Relaxed structures: Sc5Cu4Al

Films of Sc5Cu4Al were cut with (110) or (101) faces. Each has the bulk's composition, and bare surfaces. Indices refer to the conventional cell of the ordered crystal (P4/mmm). On the cubic axes of the simpler crystal in which Al and Cu aren't told apart, (110) is of the type {110} and (101) is of the type {510}. The in-plane lattice was held at the bulk's, and all atoms relaxed.

Sc5Cu4Al (P4/mmm), relaxed in r2SCAN:
{"group": "P4/mmm", "cell": {"a": 3.251, "c": 16.516}, "sites": [["Al", "1d", 0.5, 0.5, 0.5], ["Cu", "2h", 0.5, 0.5, 0.0964], ["Cu", "2h", 0.5, 0.5, 0.2935], ["Sc", "1a", 0, 0, 0], ["Sc", "2g", 0, 0, 0.1946], ["Sc", "2g", 0, 0, 0.3881]]}

Sc5Cu4Al (P4/mmm), relaxed in r2SCAN+D3(BJ)-ATM:
{"group": "P4/mmm", "cell": {"a": 3.236, "c": 16.437}, "sites": [["Al", "1d", 0.5, 0.5, 0.5], ["Cu", "2h", 0.5, 0.5, 0.0964], ["Cu", "2h", 0.5, 0.5, 0.2935], ["Sc", "1a", 0, 0, 0], ["Sc", "2g", 0, 0, 0.1946], ["Sc", "2g", 0, 0, 0.3882]]}

The (110) surface of Sc5Cu4Al (P4/mmm), 9.1 Å film, relaxed in r2SCAN:
40
Lattice="16.5132 0 0 0 4.5976 0 0 0 19.8319" pbc="T T F"
Sc 0 2.299 6.406
Sc 3.244 2.299 6.447
Sc 6.461 2.299 6.354
Sc 10.052 2.299 6.354
Sc 13.27 2.299 6.447
Al 8.257 0 6.491
Cu 1.617 0 6.748
Cu 4.892 0 6.726
Cu 11.621 0 6.726
Cu 14.897 0 6.748
Cu 1.566 2.299 8.532
Cu 4.929 2.299 8.517
Cu 11.584 2.299 8.517
Cu 14.948 2.299 8.532
Al 8.257 2.299 8.676
Sc 0 0 8.833
Sc 3.257 0 8.821
Sc 6.441 0 8.833
Sc 10.072 0 8.833
Sc 13.256 0 8.821
Sc 0 2.299 10.999
Sc 3.257 2.299 11.011
Sc 6.441 2.299 10.999
Sc 10.072 2.299 10.999
Sc 13.256 2.299 11.011
Al 8.257 0 11.156
Cu 1.566 0 11.3
Cu 4.929 0 11.314
Cu 11.584 0 11.314
Cu 14.948 0 11.3
Cu 1.617 2.299 13.084
Cu 4.892 2.299 13.106
Cu 11.621 2.299 13.106
Cu 14.897 2.299 13.084
Al 8.257 2.299 13.34
Sc 0 0 13.426
Sc 3.244 0 13.385
Sc 13.27 0 13.385
Sc 6.461 0 13.478
Sc 10.052 0 13.478

The (110) surface of Sc5Cu4Al (P4/mmm), 9.1 Å film, relaxed in PBEsol:
40
Lattice="16.4013 0 0 0 4.5547 0 0 0 19.8319" pbc="T T F"
Sc 0 2.277 6.434
Sc 6.407 2.277 6.388
Sc 9.995 2.277 6.388
Al 8.201 0 6.53
Sc 3.215 2.277 6.467
Sc 13.187 2.277 6.467
Cu 1.605 0 6.78
Cu 4.849 0 6.76
Cu 11.552 0 6.76
Cu 14.796 0 6.78
Cu 1.56 2.277 8.548
Cu 4.879 2.277 8.535
Cu 11.523 2.277 8.535
Cu 14.841 2.277 8.548
Al 8.201 2.277 8.683
Sc 0 0 8.849
Sc 3.231 0 8.835
Sc 6.394 0 8.846
Sc 10.007 0 8.846
Sc 13.17 0 8.835
Sc 0 2.277 10.983
Sc 3.231 2.277 10.997
Sc 6.394 2.277 10.986
Sc 10.007 2.277 10.986
Sc 13.17 2.277 10.997
Al 8.201 0 11.149
Cu 1.56 0 11.284
Cu 4.879 0 11.297
Cu 11.523 0 11.297
Cu 14.841 0 11.284
Cu 1.605 2.277 13.052
Cu 4.849 2.277 13.072
Cu 11.552 2.277 13.072
Cu 14.796 2.277 13.052
Al 8.201 2.277 13.302
Sc 0 0 13.398
Sc 3.215 0 13.364
Sc 6.407 0 13.444
Sc 9.995 0 13.444
Sc 13.187 0 13.364

The (110) surface of Sc5Cu4Al (P4/mmm), 9.1 Å film, relaxed in r2SCAN+D3(BJ)-ATM:
40
Lattice="16.4403 0 0 0 4.5758 0 0 0 19.8319" pbc="T T F"
Sc 0 2.288 6.402
Sc 3.224 2.288 6.446
Sc 6.428 2.288 6.356
Sc 10.012 2.288 6.356
Sc 13.216 2.288 6.446
Al 8.22 0 6.51
Cu 4.866 0 6.737
Cu 11.575 0 6.737
Cu 1.607 0 6.755
Cu 14.834 0 6.755
Cu 1.557 2.288 8.538
Cu 4.902 2.288 8.523
Cu 11.539 2.288 8.523
Cu 14.883 2.288 8.538
Al 8.22 2.288 8.672
Sc 0 0 8.841
Sc 3.237 0 8.83
Sc 6.41 0 8.842
Sc 10.03 0 8.842
Sc 13.203 0 8.83
Sc 0 2.288 10.991
Sc 3.237 2.288 11.002
Sc 6.41 2.288 10.99
Sc 10.03 2.288 10.99
Sc 13.203 2.288 11.002
Al 8.22 0 11.159
Cu 1.557 0 11.294
Cu 4.902 0 11.309
Cu 11.539 0 11.309
Cu 14.883 0 11.294
Cu 1.607 2.288 13.077
Cu 4.866 2.288 13.095
Cu 11.575 2.288 13.095
Cu 14.834 2.288 13.077
Al 8.22 2.288 13.322
Sc 0 0 13.43
Sc 3.224 0 13.386
Sc 13.216 0 13.386
Sc 6.428 0 13.476
Sc 10.012 0 13.476

The (101) surface of Sc5Cu4Al (P4/mmm), 12.6 Å film, relaxed in r2SCAN:
40
Lattice="16.8302 0 0 0 3.251 0 0 0 25.0309" pbc="T T F"
Sc 9.828 0 6.594
Cu 1.609 1.625 6.654
Cu 4.102 1.625 7.053
Sc 13.08 0 7.235
Sc 16.337 0 7.733
Al 7.736 1.625 7.703
Cu 11.2 1.625 8.244
Sc 2.512 0 8.53
Sc 5.592 0 8.735
Cu 14.467 1.625 8.871
Sc 9.34 0 9.668
Cu 0.5 1.625 9.747
Sc 12.427 0 10.294
Cu 4.065 1.625 10.446
Al 7.072 1.625 10.665
Sc 15.528 0 10.936
Sc 1.983 0 11.541
Cu 10.468 1.625 11.664
Sc 5.216 0 12.281
Cu 13.632 1.625 12.326
Cu 0.074 1.625 12.705
Sc 8.49 0 12.75
Cu 3.238 1.625 13.367
Sc 11.723 0 13.489
Sc 15.008 0 14.095
Al 6.634 1.625 14.366
Cu 9.641 1.625 14.585
Sc 1.279 0 14.737
Cu 13.205 1.625 15.284
Sc 4.366 0 15.363
Cu 16.069 1.625 16.16
Sc 8.114 0 16.296
Sc 11.194 0 16.501
Cu 2.506 1.625 16.787
Sc 14.199 0 17.298
Al 5.97 1.625 17.328
Sc 0.626 0 17.796
Cu 9.604 1.625 17.978
Sc 3.878 0 18.436
Cu 12.097 1.625 18.377

The (101) surface of Sc5Cu4Al (P4/mmm), 12.6 Å film, relaxed in PBEsol:
40
Lattice="16.7146 0 0 0 3.2206 0 0 0 25.0309" pbc="T T F"
Sc 9.773 0 6.636
Cu 1.58 1.61 6.729
Cu 4.085 1.61 7.123
Sc 12.99 0 7.275
Al 7.671 1.61 7.716
Sc 16.211 0 7.779
Cu 11.124 1.61 8.308
Sc 2.494 0 8.581
Sc 5.559 0 8.785
Cu 14.351 1.61 8.93
Sc 9.256 0 9.679
Cu 0.501 1.61 9.764
Sc 12.34 0 10.312
Cu 4.032 1.61 10.463
Al 7.02 1.61 10.698
Sc 15.426 0 10.955
Sc 1.968 0 11.561
Cu 10.402 1.61 11.644
Sc 5.174 0 12.291
Cu 13.536 1.61 12.308
Sc 8.438 0 12.74
Cu 0.075 1.61 12.723
Cu 3.209 1.61 13.386
Sc 11.643 0 13.47
Sc 14.9 0 14.076
Al 6.592 1.61 14.333
Cu 9.58 1.61 14.567
Sc 1.272 0 14.719
Cu 13.111 1.61 15.267
Sc 4.356 0 15.352
Cu 15.975 1.61 16.101
Sc 8.053 0 16.246
Sc 11.118 0 16.45
Cu 2.487 1.61 16.723
Sc 14.115 0 17.252
Al 5.941 1.61 17.314
Sc 0.622 0 17.756
Cu 9.527 1.61 17.908
Cu 12.031 1.61 18.302
Sc 3.839 0 18.395

The (101) surface of Sc5Cu4Al (P4/mmm), 12.6 Å film, relaxed in r2SCAN+D3(BJ)-ATM:
40
Lattice="16.7557 0 0 0 3.2356 0 0 0 25.0309" pbc="T T F"
Sc 9.784 0 6.603
Cu 1.613 1.618 6.671
Cu 4.109 1.618 7.074
Sc 13.025 0 7.242
Sc 16.268 0 7.746
Al 7.686 1.618 7.697
Cu 11.153 1.618 8.272
Sc 2.506 0 8.551
Sc 5.569 0 8.761
Cu 14.399 1.618 8.889
Sc 9.287 0 9.668
Cu 0.502 1.618 9.762
Sc 12.372 0 10.3
Cu 4.042 1.618 10.459
Al 7.038 1.618 10.682
Sc 15.458 0 10.942
Sc 1.973 0 11.55
Cu 10.424 1.618 11.653
Sc 5.188 0 12.289
Cu 13.573 1.618 12.325
Sc 8.457 0 12.742
Cu 0.072 1.618 12.706
Cu 3.221 1.618 13.378
Sc 11.672 0 13.48
Sc 14.943 0 14.089
Al 6.608 1.618 14.349
Cu 9.603 1.618 14.572
Sc 1.273 0 14.731
Cu 13.143 1.618 15.269
Sc 4.359 0 15.363
Cu 16.002 1.618 16.142
Sc 8.076 0 16.27
Sc 11.139 0 16.48
Cu 2.492 1.618 16.759
Sc 14.133 0 17.285
Al 5.959 1.618 17.334
Sc 0.62 0 17.789
Cu 9.536 1.618 17.957
Sc 3.861 0 18.428
Cu 12.032 1.618 18.36
